Relaxed structures: Ir4In3Pb3

In Ir4In3Pb3, every Pb atom was replaced by Zn or Sn. Each began in the structure of Ir4In3Pb3, and the atoms and the lattice relaxed within its symmetry.

Ir4In3Pb3 (P2/m), relaxed in r2SCAN (our DFT code):
{"group": "P2/m", "cell": {"a": 5.556, "b": 4.617, "c": 8.069, "beta": 90.02}, "sites": [["In", "1f", 0, 0.5, 0.5], ["In", "2n", 0.3485, 0.5, 0.1634], ["Ir", "2m", 0.1519, 0, 0.3362], ["Ir", "2n", 0.1566, 0.5, 0.8315], ["Pb", "1a", 0, 0, 0], ["Pb", "2m", 0.3541, 0, 0.6689]]}

Ir4In3Pb3 (P2/m), relaxed in PBEsol (our DFT code):
{"group": "P2/m", "cell": {"a": 5.528, "b": 4.6, "c": 8.029, "beta": 90.02}, "sites": [["In", "1f", 0, 0.5, 0.5], ["In", "2n", 0.3494, 0.5, 0.1632], ["Ir", "2m", 0.1487, 0, 0.3363], ["Ir", "2n", 0.1539, 0.5, 0.8311], ["Pb", "1a", 0, 0, 0], ["Pb", "2m", 0.3558, 0, 0.6691]]}

Ir4In3Pb3 (P2/m), relaxed in rMS-RPBEl (VASP):
{"group": "P2/m", "cell": {"a": 5.541, "b": 4.62, "c": 8.062, "beta": 90.02}, "sites": [["In", "1f", 0, 0.5, 0.5], ["In", "2n", 0.3497, 0.5, 0.1635], ["Ir", "2m", 0.1485, 0, 0.3362], ["Ir", "2n", 0.1532, 0.5, 0.8314], ["Pb", "1a", 0, 0, 0], ["Pb", "2m", 0.3555, 0, 0.6691]]}

Ir4In3Pb3 (P2/m), relaxed in HSE06 (our DFT code):
{"group": "P2/m", "cell": {"a": 5.506, "b": 4.615, "c": 8.057, "beta": 90.05}, "sites": [["In", "1f", 0, 0.5, 0.5], ["In", "2n", 0.3513, 0.5, 0.1636], ["Ir", "2m", 0.1483, 0, 0.3352], ["Ir", "2n", 0.1516, 0.5, 0.8324], ["Pb", "1a", 0, 0, 0], ["Pb", "2m", 0.3549, 0, 0.6689]]}

Ir4In3Pb3 (P2/m), relaxed in LDA (SIESTA):
{"group": "P2/m", "cell": {"a": 5.522, "b": 4.592, "c": 7.996, "beta": 90.0}, "sites": [["In", "1f", 0, 0.5, 0.5], ["In", "2n", 0.3505, 0.5, 0.8373], ["Ir", "2m", 0.1439, 0, 0.6635], ["Ir", "2n", 0.1522, 0.5, 0.1688], ["Pb", "1a", 0, 0, 0], ["Pb", "2m", 0.3598, 0, 0.3301]]}

Ir4Zn3In3 (P2/m), relaxed in PBEsol (our DFT code):
{"group": "P2/m", "cell": {"a": 5.299, "b": 4.321, "c": 7.602, "beta": 91.84}, "sites": [["In", "1f", 0, 0.5, 0.5], ["In", "2n", 0.3818, 0.5, 0.1754], ["Ir", "2m", 0.1429, 0, 0.3252], ["Ir", "2n", 0.1281, 0.5, 0.8415], ["Zn", "1a", 0, 0, 0], ["Zn", "2m", 0.3565, 0, 0.6535]]}

Ir4Zn3In3 (P2/m), relaxed in LDA (SIESTA):
{"group": "P2/m", "cell": {"a": 5.273, "b": 4.301, "c": 7.535, "beta": 91.6}, "sites": [["In", "1f", 0, 0.5, 0.5], ["In", "2n", 0.3842, 0.5, 0.1758], ["Ir", "2m", 0.1458, 0, 0.3258], ["Ir", "2n", 0.1267, 0.5, 0.8423], ["Zn", "1a", 0, 0, 0], ["Zn", "2m", 0.3518, 0, 0.6559]]}

Ir4In3Sn3 (P2/m), relaxed in PBEsol (our DFT code):
{"group": "P2/m", "cell": {"a": 5.518, "b": 4.487, "c": 7.788, "beta": 90.11}, "sites": [["In", "1f", 0, 0.5, 0.5], ["In", "2n", 0.3557, 0.5, 0.1658], ["Ir", "2m", 0.1654, 0, 0.3363], ["Ir", "2n", 0.1529, 0.5, 0.8325], ["Sn", "1a", 0, 0, 0], ["Sn", "2m", 0.3467, 0, 0.6677]]}

Ir4In3Sn3 (P2/m), relaxed in rMS-RPBEl (VASP):
{"group": "P2/m", "cell": {"a": 5.531, "b": 4.501, "c": 7.807, "beta": 90.12}, "sites": [["In", "1f", 0, 0.5, 0.5], ["In", "2n", 0.3559, 0.5, 0.1663], ["Ir", "2m", 0.1655, 0, 0.3362], ["Ir", "2n", 0.1525, 0.5, 0.8328], ["Sn", "1a", 0, 0, 0], ["Sn", "2m", 0.3458, 0, 0.6676]]}

Ir4In3Sn3 (P2/m), relaxed in HSE06 (our DFT code):
{"group": "P2/m", "cell": {"a": 5.517, "b": 4.485, "c": 7.791, "beta": 90.21}, "sites": [["In", "1f", 0, 0.5, 0.5], ["In", "2n", 0.3563, 0.5, 0.1664], ["Ir", "2m", 0.1667, 0, 0.3369], ["Ir", "2n", 0.1524, 0.5, 0.8334], ["Sn", "1a", 0, 0, 0], ["Sn", "2m", 0.3456, 0, 0.6676]]}

Ir4In3Sn3 (P2/m), relaxed in LDA (SIESTA):
{"group": "P2/m", "cell": {"a": 5.49, "b": 4.484, "c": 7.78, "beta": 90.01}, "sites": [["In", "1f", 0, 0.5, 0.5], ["In", "2n", 0.3574, 0.5, 0.1656], ["Ir", "2m", 0.1611, 0, 0.3356], ["Ir", "2n", 0.1504, 0.5, 0.8326], ["Sn", "1a", 0, 0, 0], ["Sn", "2m", 0.349, 0, 0.6677]]}

Ir4Zn3In3 (P2/m), held on the lattice of Ir4In3Pb3, relaxed in r2SCAN (our DFT code):
{"group": "P2/m", "cell": {"a": 5.555, "b": 4.616, "c": 8.068, "beta": 90.03}, "sites": [["In", "1f", 0, 0.5, 0.5], ["In", "2n", 0.3888, 0.5, 0.1818], ["Ir", "2m", 0.1395, 0, 0.3258], ["Ir", "2n", 0.1155, 0.5, 0.8453], ["Zn", "1a", 0, 0, 0], ["Zn", "2m", 0.3483, 0, 0.6434]]}

Ir4Zn3In3 (P2/m), held on the lattice of Ir4In3Pb3, relaxed in PBEsol (our DFT code):
{"group": "P2/m", "cell": {"a": 5.528, "b": 4.599, "c": 8.029, "beta": 90.02}, "sites": [["In", "1f", 0, 0.5, 0.5], ["In", "2n", 0.3872, 0.5, 0.1806], ["Ir", "2m", 0.1355, 0, 0.3245], ["Ir", "2n", 0.116, 0.5, 0.8441], ["Zn", "1a", 0, 0, 0], ["Zn", "2m", 0.3498, 0, 0.6458]]}

Ir4Zn3In3 (P2/m), held on the lattice of Ir4In3Pb3, relaxed in LDA (SIESTA):
{"group": "P2/m", "cell": {"a": 5.521, "b": 4.592, "c": 7.997, "beta": 90.0}, "sites": [["In", "1f", 0, 0.5, 0.5], ["In", "2n", 0.3886, 0.5, 0.1805], ["Ir", "2m", 0.1355, 0, 0.3256], ["Ir", "2n", 0.1148, 0.5, 0.8446], ["Zn", "1a", 0, 0, 0], ["Zn", "2m", 0.3453, 0, 0.6454]]}
